In2CN2O2 (P63/mmc)

In2CN2O2 was derived from Y2CN2O2 (P63/mmc) by replacing Y by In.

Method
We optimised the atoms and lattice with plane-wave r2SCAN in VASP, keeping the symmetry. We then ran G0W0@HSE06 (VASP) on the result. For comparison we relaxed it with PBEsol (VASP).

Computing times, on virtual CPUs of a shared Intel Xeon server
Method | k-points | One run
r2SCAN (VASP) | 8×8×2 | 2.9 min on 2 CPUs
PBEsol (VASP) | 8×8×2 | 2.5 min on 1 CPU
MS2 (VASP) | 8×8×2 | 4.4 min on 6 CPUs
DD-r2SCANH (VASP) | 5×5×1 | 5.5 min on 8 CPUs
HSE06 (VASP) | 5×5×1 | 9.9 min on 16 CPUs
G0W0@HSE06 (VASP) | 4×4×1 | 18 min on 16 CPUs
evGW@r2SCAN (VASP) | 4×4×1 | 7.4 min on 16 CPUs
One run is the wall time to compute the 14-atom cell from scratch, at fixed geometry with those k-points, plus any analysis of its bands, orbitals and charges, which differs between methods. One run of DD-r2SCANH (VASP) leaves out the run for its permittivity. Semilocal runs correct the energies, forces and stresses of HSE06 (VASP) for a coarse k-mesh, and a single run's time leaves them out.

The G0W0@HSE06 gap is rough, as its basis and k-mesh aren't fully converged. The formation energy's elemental references include diamond-cubic C.

Structure
data_In2CN2O2
_symmetry_space_group_name_H-M 'P63/mmc'
_symmetry_Int_Tables_number 194
_cell_length_a 3.5
_cell_length_b 3.5
_cell_length_c 16.548
_cell_angle_alpha 90
_cell_angle_beta 90
_cell_angle_gamma 120
loop_
_atom_site_label
_atom_site_fract_x
_atom_site_fract_y
_atom_site_fract_z
C1 0 0 0.25
N1 0 0 0.1757
O1 0.6667 0.3333 0.0542
In1 0.3333 0.6667 0.0919

Properties
Band gap (eV): r2SCAN gives 2.46, G0W0@HSE06 gives 3.85, PBEsol gives 1.97
Formation energy (eV/atom): r2SCAN gives −0.872, PBEsol gives −0.729
Volume per atom (Å³): r2SCAN gives 12.54, PBEsol gives 12.49
Mean static permittivity: PBEsol gives 19.4
Bulk modulus (GPa): r2SCAN gives 148, PBEsol gives 141

In r2SCAN the gap is indirect; the valence edge is mainly N p and O p; the conduction edge is mainly In s and N s. evGW@r2SCAN tends to overestimate gaps. The self-consistent evGW@r2SCAN in the program VASP gives a band gap of 3.71 eV.

Stability
At 0 K, PBEsol finds no imaginary vibration at the zone centre, though the machine-learned potential MACE-MPA-0 finds almost no stiffness against one strain.